Be2ZnSe2Te (I-4m2)

This crystal was built from Cd2ZnSe2Te (I-4m2; itself made from CdSe by substitution) by replacing Cd by Be.

VASP relaxed the cell in PBEsol, with PBE PAW potentials (Be, Zn, Se, Te), a 450 eV cutoff, Gaussian smearing of 0.1 eV. That geometry also served for G0W0@r2SCAN (VASP) and MS-B86bl (VASP). A copy was also relaxed with the machine-learned potential SevenNet-0.

Computing times, on virtual CPUs of a shared Intel Xeon server
Method | k-points | One run
PBEsol (VASP) | 7×7×7 | 43 s on 1 CPU
MS-B86bl (VASP) | 7×7×7 | 1.8 min on 2 CPUs
HSE06 (VASP) | 4×4×4 | 2.9 min on 8 CPUs
G0W0@r2SCAN (VASP) | 4×4×4 | 35 min on 16 CPUs
evGW0@r2SCAN (VASP) | 3×3×3 | 9.7 min on 16 CPUs
G0W0+BSE (VASP) | 7×7×7 | 19 min on 16 CPUs
SevenNet-0 | n/a | under 1 s on 1 CPU
One run is the wall time to compute the 6-atom cell from scratch, at fixed geometry with those k-points, plus any analysis of its bands, orbitals and charges, which differs between methods. The time of a method with +BSE in its name includes its semilocal bands and screening, but not the run whose gap it borrows.

The G0W0@r2SCAN gap is rough, as its basis and k-mesh aren't fully converged. Spin-orbit coupling is left out of the properties listed below, though the crystal holds Te. MS-B86bl is a meta-GGA “made simple”, meant for molecules on metals. MS-B86bl typically makes a semiconductor's gap 0.8 eV too narrow.

The crystal is tetragonal (I-4m2). Its primitive cell in fractional coordinates:
a, b, c = 3.858, 3.858, 8.67 Å; α, β, γ = 102.85°, 77.15°, 90°
Zn 0 0 0
Se 0.4102 0.0898 0.1797
Se 0.0898 0.4102 0.8203
Be 0.3376 0.6624 0.3247
Be 0.6624 0.3376 0.6753
Te 0.75 0.75 0.5

Be has 2 Se at 2.27 and 2 Te at 2.41 Å; Zn has 4 Se at 2.43 Å.

At 0 K, PBEsol finds no imaginary vibration at the zone centre.

Band gap (eV): PBEsol gives 2.00, G0W0@r2SCAN gives 3.28, MS-B86bl gives 2.42
Formation energy (eV/atom): PBEsol gives −0.577, SevenNet-0 gives −0.623
Volume per atom (Å³): PBEsol gives 20.41, SevenNet-0 gives 21.20
Bulk modulus (GPa): PBEsol gives 68, SevenNet-0 gives 68
Shear modulus (GPa): PBEsol gives 39, SevenNet-0 gives 27
Debye temperature from elasticity (K): PBEsol gives 339, SevenNet-0 gives 286
Highest TO phonon at Γ (cm⁻¹): PBEsol gives 544, SevenNet-0 gives 515

In PBEsol the gap is indirect; the valence edge is mainly Se p and Te p. The self-consistent evGW0@r2SCAN in the program VASP gives a band gap of 3.32 eV. Excitons were added by the Bethe-Salpeter equation (G0W0+BSE, in VASP), on r2SCAN bands moved rigidly to the gap of G0W0@r2SCAN. The equation's k-mesh and limited bands can put its refractive index 5% off, or 10% near the absorption edge. Too narrow a borrowed gap puts the excitons too low by as much, and an index too high. In G0W0+BSE, the mean refractive index at 589 nm is 2.74.